Relaxed structures: Sc3BiO6

In Sc3BiO6, a fraction x of the Sc atoms was replaced by Al. Every composition used one cell of 10 atoms with 3 of these sites, and the atoms and the lattice relaxed.

Sc3BiO6 (R3), relaxed in SCAN (VASP):
{"group": "R3", "cell": {"a": 5.513, "c": 14.421}, "sites": [["Bi", "3a", 0, 0, 0.0019], ["O", "9b", 0.0098, 0.6976, 0.8807], ["O", "9b", 0.0288, 0.4163, 0.0506], ["Sc", "3a", 0, 0, 0.2781], ["Sc", "3a", 0, 0, 0.4889], ["Sc", "3a", 0, 0, 0.7835]]}

Sc2AlBiO6 (R3), relaxed in PBEsol (VASP):
{"group": "R3", "cell": {"a": 5.345, "c": 13.94}, "sites": [["Al", "3a", 0, 0, 0.2135], ["Bi", "3a", 0, 0, 0.9908], ["O", "9b", 0.0548, 0.6901, 0.7909], ["O", "9b", 0.0936, 0.3403, 0.282], ["Sc", "3a", 0, 0, 0.5089], ["Sc", "3a", 0, 0, 0.7221]]}

Sc2AlBiO6 (R3), relaxed in PBE (Quantum ESPRESSO):
{"group": "R3", "cell": {"a": 5.391, "c": 14.157}, "sites": [["Al", "3a", 0, 0, 0.7864], ["Bi", "3a", 0, 0, 0.0078], ["O", "9b", 0.007, 0.4252, 0.0521], ["O", "9b", 0.0234, 0.7195, 0.876], ["Sc", "3a", 0, 0, 0.2778], ["Sc", "3a", 0, 0, 0.49]]}

Sc2AlBiO6 (R3), relaxed in SCAN (VASP):
{"group": "R3", "cell": {"a": 5.352, "c": 13.952}, "sites": [["Al", "3a", 0, 0, 0.7861], ["Bi", "3a", 0, 0, 0.0083], ["O", "9b", 0.0055, 0.4261, 0.0516], ["O", "9b", 0.0241, 0.7235, 0.8759], ["Sc", "3a", 0, 0, 0.278], ["Sc", "3a", 0, 0, 0.4913]]}

ScAl2BiO6 (R3), relaxed in PBEsol (VASP):
{"group": "R3", "cell": {"a": 5.224, "c": 13.175}, "sites": [["Al", "3a", 0, 0, 0.2821], ["Al", "3a", 0, 0, 0.7851], ["Bi", "3a", 0, 0, 0.0173], ["O", "9b", 0.0075, 0.6082, 0.5421], ["O", "9b", 0.0143, 0.4459, 0.0453], ["Sc", "3a", 0, 0, 0.4995]]}

ScAl2BiO6 (R3), relaxed in SCAN (VASP):
{"group": "R3", "cell": {"a": 5.218, "c": 13.168}, "sites": [["Al", "3a", 0, 0, 0.2154], ["Al", "3a", 0, 0, 0.7175], ["Bi", "3a", 0, 0, 0.9842], ["O", "9b", 0.0691, 0.7277, 0.7907], ["O", "9b", 0.1132, 0.3468, 0.2881], ["Sc", "3a", 0, 0, 0.5003]]}

Al3BiO6 (R3), relaxed in PBEsol (VASP):
{"group": "R3", "cell": {"a": 5.088, "c": 13.384}, "sites": [["Al", "3a", 0, 0, 0.2793], ["Al", "3a", 0, 0, 0.4835], ["Al", "3a", 0, 0, 0.7886], ["Bi", "3a", 0, 0, 0.0166], ["O", "9b", 0.0027, 0.6459, 0.5422], ["O", "9b", 0.0205, 0.4452, 0.0505]]}

Al3BiO6 (R3), relaxed in SCAN (VASP):
{"group": "R3", "cell": {"a": 5.072, "c": 13.361}, "sites": [["Al", "3a", 0, 0, 0.2796], ["Al", "3a", 0, 0, 0.4832], ["Al", "3a", 0, 0, 0.7881], ["Bi", "3a", 0, 0, 0.0155], ["O", "9b", 0.0025, 0.6458, 0.5424], ["O", "9b", 0.0206, 0.4459, 0.0508]]}
